Crystal record: Sc4AlSiNO8 (P21/c)

This crystal was built from Y4AlSiNO8 (P21/c) by replacing Y by Sc.

Method
The geometry is from PBEsol (our DFT code, 420 eV cutoff) under symmetry constraints. Values from the hybrid HSE06 (our DFT code) and the machine-learned potential MACE-MPA-0 follow a separate relaxation.

Computing times, on virtual CPUs of a shared AMD EPYC server
Method | k-points | One run
PBEsol (our DFT code) | 3×2×2 | 64 s on 2 CPUs
r2SCAN (our DFT code) | 3×2×2 | 70 s on 2 CPUs
r2SCANh (VASP) | 2×1×1 | not given
HSE06 (our DFT code) | 2×2×2 | 2.3 min on 4 CPUs
MACE-MPA-0 | n/a | 1.3 s on 1 CPU
One run is the wall time to compute the 60-atom cell from scratch, at fixed geometry with those k-points, plus any analysis of its bands, orbitals and charges, which differs between methods. Semilocal runs correct the energies, forces and stresses of HSE06 (our DFT code) for a coarse k-mesh, and a single run's time leaves them out.

The HSE06 k-mesh is coarse, which can put its gap about 0.05 eV off.

Structure
The crystal is monoclinic, P21/c (No. 14), with a = 7.062 Å, b = 9.822 Å, c = 10.397 Å, β = 108.7°. Its sites are N 4e (0.037, 0.249, 0.3842); O 4e (0.285, 0.496, 0.3245), 4e (0.185, 0.993, 0.1377), 4e (0.242, 0.236, 0.2149), 4e (0.645, 0.271, 0.2671), 4e (0.423, 0.233, 0.0205), 4e (0.819, 0.208, 0.0448), 4e (0.566, 0.013, 0.3935), 4e (0.079, 0.975, 0.3945); Al 4e (0.262, 0.326, 0.3658); Si 4e (0.168, 0.828, 0.1054); Sc 4e (0.169, 0.382, 0.0592), 4e (0.646, 0.374, 0.0771), 4e (0.471, 0.105, 0.1968), 4e (0.010, 0.604, 0.2788).

Properties
Property | PBEsol | HSE06 | MACE-MPA-0
Band gap (eV) | 3.65 | 5.34 | n/a
Formation energy (eV/atom) | −3.141 | −3.239 | −3.218
Volume per atom (Å³) | 11.38 | 11.46 | 11.74
Mean static permittivity | 19.1 | n/a | n/a
Bulk modulus (GPa) | 158 | 164 | 144

In PBEsol the gap is direct; the valence edge is mainly O p and N p; the conduction edge is mainly Sc d. PBEsol in the program GPAW has no result, as it didn't converge within the allowed steps.

Stability
At 0 K, PBEsol finds no imaginary vibration at the zone centre.